Relaxed structures: MgTi2Pd4Zn

One point defect at a time was put into MgTi2Pd4Zn: Ti vacancy; Pd vacancy (8-fold site); Pd vacancy (14-fold site). The perfect cell has 32 atoms. Its lattice was held, and the atoms relaxed.

MgTi2Pd4Zn (R-3m), relaxed in r2SCAN:
{"group": "R-3m", "cell": {"a": 4.407, "c": 21.631}, "sites": [["Mg", "3a", 0, 0, 0], ["Pd", "6c", 0, 0, 0.1254], ["Pd", "6c", 0, 0, 0.3761], ["Ti", "6c", 0, 0, 0.248], ["Zn", "3b", 0, 0, 0.5]]}

MgTi2Pd4Zn (R-3m), relaxed in PBEsol:
{"group": "R-3m", "cell": {"a": 4.381, "c": 21.503}, "sites": [["Mg", "3a", 0, 0, 0], ["Pd", "6c", 0, 0, 0.1255], ["Pd", "6c", 0, 0, 0.3762], ["Ti", "6c", 0, 0, 0.248], ["Zn", "3b", 0, 0, 0.5]]}

MgTi2Pd4Zn (R-3m), relaxed in r2SCAN+SOC:
{"group": "R-3m", "cell": {"a": 4.407, "c": 21.63}, "sites": [["Mg", "3a", 0, 0, 0], ["Pd", "6c", 0, 0, 0.1254], ["Pd", "6c", 0, 0, 0.3761], ["Ti", "6c", 0, 0, 0.248], ["Zn", "3b", 0, 0, 0.5]]}

A neutral Ti vacancy in MgTi2Pd4Zn (R-3m), 32-atom cell, relaxed in r2SCAN:
{"group": "R3m", "cell": {"a": 8.815, "c": 21.631}, "sites": [["Mg", "3a", 0, 0, 0.0032], ["Mg", "9b", 0.0218, 0.5109, 0.9972], ["Pd", "3a", 0, 0, 0.1331], ["Pd", "3a", 0, 0, 0.3901], ["Pd", "3a", 0, 0, 0.6279], ["Pd", "3a", 0, 0, 0.8726], ["Pd", "9b", 0.0006, 0.5003, 0.8735], ["Pd", "9b", 0.0078, 0.5039, 0.3734], ["Pd", "9b", 0.0165, 0.5082, 0.6232], ["Pd", "9b", 0.1683, 0.3366, 0.4569], ["Ti", "3a", 0, 0, 0.7514], ["Ti", "9b", 0.0028, 0.5014, 0.2467], ["Ti", "9b", 0.0084, 0.5042, 0.7523], ["Zn", "3a", 0, 0, 0.5065], ["Zn", "9b", 0.0022, 0.5011, 0.4993]]}

A neutral Ti vacancy in MgTi2Pd4Zn (R-3m), 32-atom cell, relaxed in PBEsol:
{"group": "R3m", "cell": {"a": 8.762, "c": 21.503}, "sites": [["Mg", "3a", 0, 0, 0.0035], ["Mg", "9b", 0.0225, 0.5112, 0.9973], ["Pd", "3a", 0, 0, 0.1357], ["Pd", "3a", 0, 0, 0.3906], ["Pd", "3a", 0, 0, 0.6281], ["Pd", "3a", 0, 0, 0.8728], ["Pd", "9b", 0.0032, 0.5016, 0.8737], ["Pd", "9b", 0.0081, 0.5041, 0.3729], ["Pd", "9b", 0.0157, 0.5079, 0.6226], ["Pd", "9b", 0.1677, 0.3354, 0.4568], ["Ti", "3a", 0, 0, 0.7515], ["Ti", "9b", 0.0033, 0.5016, 0.2464], ["Ti", "9b", 0.01, 0.505, 0.7525], ["Zn", "3a", 0, 0, 0.507], ["Zn", "9b", 0.0034, 0.5017, 0.4987]]}

A neutral Ti vacancy in MgTi2Pd4Zn (R-3m), 32-atom cell, relaxed in r2SCAN+SOC:
{"group": "R3m", "cell": {"a": 8.813, "c": 21.63}, "sites": [["Mg", "3a", 0, 0, 0.0031], ["Mg", "9b", 0.0213, 0.5106, 0.9972], ["Pd", "3a", 0, 0, 0.1329], ["Pd", "3a", 0, 0, 0.3898], ["Pd", "3a", 0, 0, 0.628], ["Pd", "3a", 0, 0, 0.8727], ["Pd", "9b", 0.001, 0.5005, 0.8735], ["Pd", "9b", 0.0078, 0.5039, 0.3734], ["Pd", "9b", 0.016, 0.508, 0.6232], ["Pd", "9b", 0.1682, 0.3365, 0.4569], ["Ti", "3a", 0, 0, 0.7516], ["Ti", "9b", 0.003, 0.5015, 0.2467], ["Ti", "9b", 0.0082, 0.5041, 0.7522], ["Zn", "3a", 0, 0, 0.5064], ["Zn", "9b", 0.0022, 0.5011, 0.4993]]}

A neutral Pd vacancy (8-fold site) in MgTi2Pd4Zn (R-3m), 32-atom cell, relaxed in r2SCAN:
{"group": "R3m", "cell": {"a": 8.815, "c": 21.631}, "sites": [["Mg", "3a", 0, 0, 0.0025], ["Mg", "9b", 0.0042, 0.5021, 0.0002], ["Pd", "3a", 0, 0, 0.3777], ["Pd", "3a", 0, 0, 0.6244], ["Pd", "3a", 0, 0, 0.8748], ["Pd", "9b", 0.0005, 0.5003, 0.1254], ["Pd", "9b", 0.0022, 0.5011, 0.3753], ["Pd", "9b", 0.1668, 0.3336, 0.957], ["Pd", "9b", 0.1673, 0.3345, 0.2083], ["Ti", "3a", 0, 0, 0.2422], ["Ti", "3a", 0, 0, 0.7525], ["Ti", "9b", 0.0068, 0.5034, 0.7534], ["Ti", "9b", 0.1674, 0.3347, 0.5816], ["Zn", "3a", 0, 0, 0.5001], ["Zn", "9b", 0.1692, 0.3384, 0.8323]]}

A neutral Pd vacancy (8-fold site) in MgTi2Pd4Zn (R-3m), 32-atom cell, relaxed in PBEsol:
{"group": "R3m", "cell": {"a": 8.762, "c": 21.503}, "sites": [["Mg", "3a", 0, 0, 0.0033], ["Mg", "9b", 0.0047, 0.5023, 0.0002], ["Pd", "3a", 0, 0, 0.3778], ["Pd", "3a", 0, 0, 0.6244], ["Pd", "3a", 0, 0, 0.8749], ["Pd", "9b", 0.0003, 0.5001, 0.6234], ["Pd", "9b", 0.0004, 0.5002, 0.1256], ["Pd", "9b", 0.0035, 0.5017, 0.3752], ["Pd", "9b", 0.1677, 0.3353, 0.2083], ["Ti", "3a", 0, 0, 0.2418], ["Ti", "3a", 0, 0, 0.7527], ["Ti", "9b", 0.0072, 0.5036, 0.7534], ["Ti", "9b", 0.1674, 0.3348, 0.5816], ["Zn", "3a", 0, 0, 0.5001], ["Zn", "9b", 0.1699, 0.3398, 0.8321]]}

A neutral Pd vacancy (8-fold site) in MgTi2Pd4Zn (R-3m), 32-atom cell, relaxed in r2SCAN+SOC:
{"group": "R3m", "cell": {"a": 8.813, "c": 21.63}, "sites": [["Mg", "3a", 0, 0, 0.0025], ["Mg", "9b", 0.0042, 0.5021, 0.0002], ["Pd", "3a", 0, 0, 0.3776], ["Pd", "3a", 0, 0, 0.6244], ["Pd", "3a", 0, 0, 0.8748], ["Pd", "9b", 0.0005, 0.5002, 0.1254], ["Pd", "9b", 0.0023, 0.5011, 0.3753], ["Pd", "9b", 0.1668, 0.3336, 0.957], ["Pd", "9b", 0.1673, 0.3345, 0.2083], ["Ti", "3a", 0, 0, 0.2423], ["Ti", "3a", 0, 0, 0.7525], ["Ti", "9b", 0.0068, 0.5034, 0.7534], ["Ti", "9b", 0.1674, 0.3348, 0.5816], ["Zn", "3a", 0, 0, 0.5], ["Zn", "9b", 0.1692, 0.3384, 0.8323]]}

A neutral Pd vacancy (14-fold site) in MgTi2Pd4Zn (R-3m), 32-atom cell, relaxed in r2SCAN:
{"group": "R3m", "cell": {"a": 8.815, "c": 21.631}, "sites": [["Mg", "3a", 0, 0, 0.5001], ["Mg", "9b", 0.0133, 0.5067, 0.5014], ["Pd", "3a", 0, 0, 0.1258], ["Pd", "3a", 0, 0, 0.3745], ["Pd", "3a", 0, 0, 0.6241], ["Pd", "9b", 0.001, 0.5005, 0.8758], ["Pd", "9b", 0.0029, 0.5014, 0.1224], ["Pd", "9b", 0.1675, 0.3349, 0.7083], ["Pd", "9b", 0.1675, 0.335, 0.9597], ["Ti", "3a", 0, 0, 0.2511], ["Ti", "3a", 0, 0, 0.7458], ["Ti", "9b", 0.0026, 0.5013, 0.749], ["Ti", "9b", 0.1683, 0.3366, 0.5857], ["Zn", "3a", 0, 0, 0.9968], ["Zn", "9b", 0.1669, 0.3339, 0.3329]]}

A neutral Pd vacancy (14-fold site) in MgTi2Pd4Zn (R-3m), 32-atom cell, relaxed in PBEsol:
{"group": "R3m", "cell": {"a": 8.762, "c": 21.503}, "sites": [["Mg", "3a", 0, 0, 0.5001], ["Mg", "9b", 0.0166, 0.5083, 0.5018], ["Pd", "3a", 0, 0, 0.126], ["Pd", "3a", 0, 0, 0.3744], ["Pd", "3a", 0, 0, 0.6238], ["Pd", "9b", 0.0016, 0.5008, 0.8758], ["Pd", "9b", 0.004, 0.502, 0.1219], ["Pd", "9b", 0.1678, 0.3357, 0.7083], ["Pd", "9b", 0.1679, 0.3358, 0.9601], ["Ti", "3a", 0, 0, 0.2512], ["Ti", "3a", 0, 0, 0.7453], ["Ti", "9b", 0.0031, 0.5015, 0.7492], ["Ti", "9b", 0.1681, 0.3362, 0.5858], ["Zn", "3a", 0, 0, 0.9961], ["Zn", "9b", 0.1673, 0.3345, 0.3327]]}

A neutral Pd vacancy (14-fold site) in MgTi2Pd4Zn (R-3m), 32-atom cell, relaxed in r2SCAN+SOC:
{"group": "R3m", "cell": {"a": 8.813, "c": 21.63}, "sites": [["Mg", "3a", 0, 0, 0.0001], ["Mg", "9b", 0.0133, 0.5067, 0.0014], ["Pd", "3a", 0, 0, 0.1241], ["Pd", "3a", 0, 0, 0.6257], ["Pd", "3a", 0, 0, 0.8745], ["Pd", "9b", 0.0009, 0.5005, 0.3758], ["Pd", "9b", 0.0029, 0.5014, 0.6225], ["Pd", "9b", 0.1674, 0.3349, 0.2083], ["Pd", "9b", 0.1675, 0.3351, 0.4597], ["Ti", "3a", 0, 0, 0.2459], ["Ti", "3a", 0, 0, 0.7511], ["Ti", "9b", 0.0026, 0.5013, 0.249], ["Ti", "9b", 0.1683, 0.3366, 0.0857], ["Zn", "3a", 0, 0, 0.4968], ["Zn", "9b", 0.167, 0.3339, 0.8329]]}
